CoHgPb4 (I422)

This crystal was modelled from RhHgPb4 (I422; itself made from RhPb2 by substitution) by replacing Rh by Co.

How was it computed?
We optimised the atoms and lattice with plane-wave PBE in GPAW, keeping the symmetry. For comparison we relaxed it with the machine-learned potential SevenNet-0, revTPSS (VASP) and PBEsol (VASP).

Computing times, on virtual CPUs of a shared server
Method | k-points | One run
PBE (GPAW) | 7×7×7 | 2.3 min on 6 CPUs
PBEsol (VASP) | 7×7×7 | not given
revTPSS (VASP) | 7×7×7 | not given
SevenNet-0 | n/a | under 1 s on 1 CPU
One run is the wall time to compute the 6-atom cell from scratch, at fixed geometry with those k-points, plus any analysis of its bands, orbitals and charges, which differs between methods.

A machine-learned potential finds that this structure, once disturbed, distorts and gains at least 53 meV per atom. The density of states is a broadened average over interpolated bands, and can be 20% or more from the value at the Fermi level itself. The spins were started parallel, and another order may lie lower.

Where are the atoms?
Tetragonal, I422 (No. 97), with a = 7.468 Å, c = 5.619 Å
Co 2b (0, 0, 1/2)
Hg 2a (0, 0, 0)
Pb 8j (0.341, 0.159, 1/4)

What does the calculation predict?
Property | PBE | SevenNet-0 | revTPSS | PBEsol
Formation energy (eV/atom) | 0.234 | 0.205 | 0.222 | 0.211
Spin moment per atom (μB) | 0.21 | n/a | 0.23 | 0.17
Volume per atom (Å³) | 26.12 | 25.94 | 24.59 | 24.38
Bulk modulus (GPa) | n/a | 49 | n/a | n/a
Density of states at E_F (states/eV per atom) | 0.89 | n/a | 0.71 | 0.87
Highest phonon at Γ (cm⁻¹) | n/a | 154 | n/a | n/a

It has no band gap in PBE.

What is known of its stability?
At 0 K, local-orbital PBEsol in the program SIESTA finds a vibration that is very soft or unstable. In PBE it is unstable against its elements.